Relaxed structures: Sr2MnZnO2Se2

In Sr2MnZnO2Se2, every Zn atom was replaced by Mg, Cd or Hg. Each began in the structure of Sr2MnZnO2Se2, and the atoms and the lattice relaxed within its symmetry.

Sr2MnZnO2Se2 (Cm), spin-polarized, relaxed in N12 (VASP):
{"group": "Cm", "cell": {"a": 6.93, "b": 3.999, "c": 11.729, "beta": 90.19}, "sites": [["Mn", "2a", 0.1615, 0.5, 0.2747], ["O", "2a", 0.1657, 0.5, 0.4355], ["O", "2a", 0.1682, 0.5, 0.9371], ["Se", "2a", 0.0002, 0, 0.6962], ["Se", "2a", 0.3353, 0, 0.2003], ["Sr", "2a", 0.0018, 0, 0.9974], ["Sr", "2a", 0.3331, 0, 0.4937], ["Zn", "2a", 0.1674, 0.5, 0.7756]]}

Sr2MnZnO2Se2 (Cm), spin-polarized, relaxed in r2SCAN+rVV10 (our DFT code):
{"group": "Cm", "cell": {"a": 6.978, "b": 4.033, "c": 11.759, "beta": 90.08}, "sites": [["Mn", "2a", 0.3353, 0, 0.7236], ["O", "2a", 0.3328, 0, 0.0644], ["O", "2a", 0.3338, 0, 0.5609], ["Se", "2a", 0.1659, 0.5, 0.808], ["Se", "2a", 0.4998, 0.5, 0.3031], ["Sr", "2a", 0.1668, 0.5, 0.5006], ["Sr", "2a", 0.4992, 0.5, 0.0048], ["Zn", "2a", 0.3331, 0, 0.224]]}

Sr2MnZnO2Se2 (Cm), spin-polarized, relaxed in HSEsol (our DFT code):
{"group": "Cm", "cell": {"a": 6.933, "b": 4.009, "c": 11.802, "beta": 90.07}, "sites": [["Mn", "2a", 0.3343, 0, 0.7227], ["O", "2a", 0.333, 0, 0.065], ["O", "2a", 0.3339, 0, 0.5604], ["Se", "2a", 0.166, 0.5, 0.8096], ["Se", "2a", 0.4999, 0.5, 0.3028], ["Sr", "2a", 0.1669, 0.5, 0.4999], ["Sr", "2a", 0.4994, 0.5, 0.0057], ["Zn", "2a", 0.3333, 0, 0.2233]]}

Sr2MnMgO2Se2 (Cm), spin-polarized, relaxed in PBEsol (our DFT code):
{"group": "Cm", "cell": {"a": 6.976, "b": 4.031, "c": 11.822, "beta": 90.14}, "sites": [["Mg", "2a", 0.3328, 0, 0.2214], ["Mn", "2a", 0.3372, 0, 0.7242], ["O", "2a", 0.3321, 0, 0.0607], ["O", "2a", 0.3342, 0, 0.5651], ["Se", "2a", 0.1653, 0.5, 0.8013], ["Se", "2a", 0.4997, 0.5, 0.3138], ["Sr", "2a", 0.1669, 0.5, 0.5073], ["Sr", "2a", 0.4985, 0.5, 0.9957]]}

Sr2MnMgO2Se2 (Cm), spin-polarized, relaxed in HSE06 (our DFT code):
{"group": "Cm", "cell": {"a": 7.038, "b": 4.07, "c": 12.113, "beta": 90.06}, "sites": [["Mg", "2a", 0.1667, 0.5, 0.7794], ["Mn", "2a", 0.1657, 0.5, 0.2781], ["O", "2a", 0.1664, 0.5, 0.4372], ["O", "2a", 0.167, 0.5, 0.9354], ["Se", "2a", 0.0001, 0, 0.6906], ["Se", "2a", 0.3337, 0, 0.1925], ["Sr", "2a", 0.0006, 0, 0.9996], ["Sr", "2a", 0.3332, 0, 0.4975]]}

Sr2MnMgO2Se2 (Cm), spin-polarized, relaxed in HSEsol (our DFT code):
{"group": "Cm", "cell": {"a": 6.974, "b": 4.033, "c": 11.95, "beta": 90.06}, "sites": [["Mg", "2a", 0.3333, 0, 0.2208], ["Mn", "2a", 0.3345, 0, 0.7223], ["O", "2a", 0.333, 0, 0.0634], ["O", "2a", 0.3336, 0, 0.5626], ["Se", "2a", 0.1661, 0.5, 0.8075], ["Se", "2a", 0.4999, 0.5, 0.3108], ["Sr", "2a", 0.1668, 0.5, 0.5028], ["Sr", "2a", 0.4994, 0.5, 0.9993]]}

Sr2MnCdO2Se2 (Cm), spin-polarized, relaxed in PBEsol (our DFT code):
{"group": "Cm", "cell": {"a": 7.029, "b": 4.062, "c": 11.984, "beta": 90.14}, "sites": [["Cd", "2a", 0.1672, 0.5, 0.776], ["Mn", "2a", 0.1629, 0.5, 0.2752], ["O", "2a", 0.1659, 0.5, 0.4321], ["O", "2a", 0.1679, 0.5, 0.9523], ["Se", "2a", 0.0002, 0, 0.6768], ["Se", "2a", 0.3346, 0, 0.2013], ["Sr", "2a", 0.0015, 0, 0.0094], ["Sr", "2a", 0.3331, 0, 0.4873]]}

Sr2MnCdO2Se2 (Cm), spin-polarized, relaxed in HSE06 (our DFT code):
{"group": "Cm", "cell": {"a": 7.094, "b": 4.102, "c": 12.323, "beta": 90.05}, "sites": [["Cd", "2a", 0.1667, 0.5, 0.7767], ["Mn", "2a", 0.1657, 0.5, 0.2777], ["O", "2a", 0.1664, 0.5, 0.434], ["O", "2a", 0.167, 0.5, 0.9485], ["Se", "2a", 0.0001, 0, 0.68], ["Se", "2a", 0.3337, 0, 0.1957], ["Sr", "2a", 0.0006, 0, 0.0062], ["Sr", "2a", 0.3332, 0, 0.4917]]}

Sr2MnCdO2Se2 (Cm), spin-polarized, relaxed in HSEsol (our DFT code):
{"group": "Cm", "cell": {"a": 7.026, "b": 4.062, "c": 12.124, "beta": 90.06}, "sites": [["Cd", "2a", 0.1667, 0.5, 0.7763], ["Mn", "2a", 0.1656, 0.5, 0.2773], ["O", "2a", 0.1664, 0.5, 0.4346], ["O", "2a", 0.167, 0.5, 0.9492], ["Se", "2a", 0.0001, 0, 0.6795], ["Se", "2a", 0.3338, 0, 0.1955], ["Sr", "2a", 0.0006, 0, 0.0063], ["Sr", "2a", 0.3332, 0, 0.4917]]}

Sr2MnHgO2Se2 (Cm), spin-polarized, relaxed in PBEsol (our DFT code):
{"group": "Cm", "cell": {"a": 7.06, "b": 4.079, "c": 11.98, "beta": 90.14}, "sites": [["Hg", "2a", 0.3327, 0, 0.2226], ["Mn", "2a", 0.3371, 0, 0.726], ["O", "2a", 0.3322, 0, 0.0422], ["O", "2a", 0.3341, 0, 0.5691], ["Se", "2a", 0.1654, 0.5, 0.7986], ["Se", "2a", 0.4998, 0.5, 0.3256], ["Sr", "2a", 0.1668, 0.5, 0.5147], ["Sr", "2a", 0.4986, 0.5, 0.9907]]}

Sr2MnHgO2Se2 (Cm), spin-polarized, relaxed in N12 (VASP):
{"group": "Cm", "cell": {"a": 7.059, "b": 4.072, "c": 12.103, "beta": 90.2}, "sites": [["Hg", "2a", 0.1681, 0.5, 0.7774], ["Mn", "2a", 0.1614, 0.5, 0.2733], ["O", "2a", 0.1653, 0.5, 0.4285], ["O", "2a", 0.1684, 0.5, 0.9586], ["Se", "2a", 0.0004, 0, 0.6743], ["Se", "2a", 0.3351, 0, 0.2051], ["Sr", "2a", 0.0019, 0, 0.0108], ["Sr", "2a", 0.3328, 0, 0.4824]]}

Sr2MnHgO2Se2 (Cm), spin-polarized, relaxed in r2SCAN+rVV10 (our DFT code):
{"group": "Cm", "cell": {"a": 7.1, "b": 4.102, "c": 12.103, "beta": 90.07}, "sites": [["Hg", "2a", 0.1669, 0.5, 0.7779], ["Mn", "2a", 0.1649, 0.5, 0.2751], ["O", "2a", 0.1662, 0.5, 0.4326], ["O", "2a", 0.1672, 0.5, 0.9563], ["Se", "2a", 0.0001, 0, 0.6752], ["Se", "2a", 0.3341, 0, 0.1971], ["Sr", "2a", 0.0007, 0, 0.0076], ["Sr", "2a", 0.3332, 0, 0.4886]]}

Sr2MnHgO2Se2 (Cm), spin-polarized, relaxed in HSE06 (our DFT code):
{"group": "Cm", "cell": {"a": 7.117, "b": 4.116, "c": 12.324, "beta": 90.05}, "sites": [["Hg", "2a", 0.3335, 0, 0.222], ["Mn", "2a", 0.3343, 0, 0.7232], ["O", "2a", 0.3329, 0, 0.0469], ["O", "2a", 0.3336, 0, 0.5671], ["Se", "2a", 0.1663, 0.5, 0.8044], ["Se", "2a", 0.4999, 0.5, 0.3219], ["Sr", "2a", 0.1668, 0.5, 0.51], ["Sr", "2a", 0.4994, 0.5, 0.994]]}

Sr2MnHgO2Se2 (Cm), spin-polarized, relaxed in HSEsol (our DFT code):
{"group": "Cm", "cell": {"a": 7.051, "b": 4.077, "c": 12.114, "beta": 90.06}, "sites": [["Hg", "2a", 0.1666, 0.5, 0.7775], ["Mn", "2a", 0.1656, 0.5, 0.2762], ["O", "2a", 0.1664, 0.5, 0.4337], ["O", "2a", 0.1671, 0.5, 0.9539], ["Se", "2a", 0.0001, 0, 0.6777], ["Se", "2a", 0.3338, 0, 0.1954], ["Sr", "2a", 0.0006, 0, 0.0061], ["Sr", "2a", 0.3332, 0, 0.4901]]}

Sr2MnCdO2Se2 (Cm), held on the lattice of Sr2MnZnO2Se2, spin-polarized, relaxed in r2SCAN (our DFT code):
{"group": "Cm", "cell": {"a": 7.004, "b": 4.047, "c": 11.851, "beta": 90.08}, "sites": [["Cd", "2a", 0.1669, 0.5, 0.7755], ["Mn", "2a", 0.1646, 0.5, 0.275], ["O", "2a", 0.1663, 0.5, 0.4349], ["O", "2a", 0.1672, 0.5, 0.9524], ["Se", "2a", 0.0002, 0, 0.6766], ["Se", "2a", 0.3341, 0, 0.1966], ["Sr", "2a", 0.0007, 0, 0.0086], ["Sr", "2a", 0.3333, 0, 0.4908]]}

Sr2MnCdO2Se2 (Cm), held on the lattice of Sr2MnZnO2Se2, spin-polarized, relaxed in PBEsol (our DFT code):
{"group": "Cm", "cell": {"a": 6.936, "b": 4.008, "c": 11.644, "beta": 90.15}, "sites": [["Cd", "2a", 0.3328, 0, 0.2247], ["Mn", "2a", 0.3373, 0, 0.7266], ["O", "2a", 0.3322, 0, 0.0452], ["O", "2a", 0.3339, 0, 0.5665], ["Se", "2a", 0.1655, 0.5, 0.7997], ["Se", "2a", 0.4997, 0.5, 0.3254], ["Sr", "2a", 0.1667, 0.5, 0.5121], ["Sr", "2a", 0.4986, 0.5, 0.9893]]}

Sr2MnCdO2Se2 (Cm), held on the lattice of Sr2MnZnO2Se2, spin-polarized, relaxed in HSE06 (our DFT code):
{"group": "Cm", "cell": {"a": 7.001, "b": 4.049, "c": 11.989, "beta": 90.05}, "sites": [["Cd", "2a", 0.3334, 0, 0.2241], ["Mn", "2a", 0.3343, 0, 0.7237], ["O", "2a", 0.3331, 0, 0.0493], ["O", "2a", 0.3335, 0, 0.5644], ["Se", "2a", 0.1662, 0.5, 0.8056], ["Se", "2a", 0.4999, 0.5, 0.3221], ["Sr", "2a", 0.1667, 0.5, 0.5076], ["Sr", "2a", 0.4995, 0.5, 0.9927]]}

Sr2MnCdO2Se2 (Cm), held on the lattice of Sr2MnZnO2Se2, spin-polarized, relaxed in HSEsol (our DFT code):
{"group": "Cm", "cell": {"a": 6.933, "b": 4.009, "c": 11.802, "beta": 90.05}, "sites": [["Cd", "2a", 0.3334, 0, 0.2244], ["Mn", "2a", 0.3345, 0, 0.7241], ["O", "2a", 0.333, 0, 0.0485], ["O", "2a", 0.3336, 0, 0.5638], ["Se", "2a", 0.1661, 0.5, 0.8058], ["Se", "2a", 0.4999, 0.5, 0.3226], ["Sr", "2a", 0.1668, 0.5, 0.5076], ["Sr", "2a", 0.4994, 0.5, 0.9926]]}
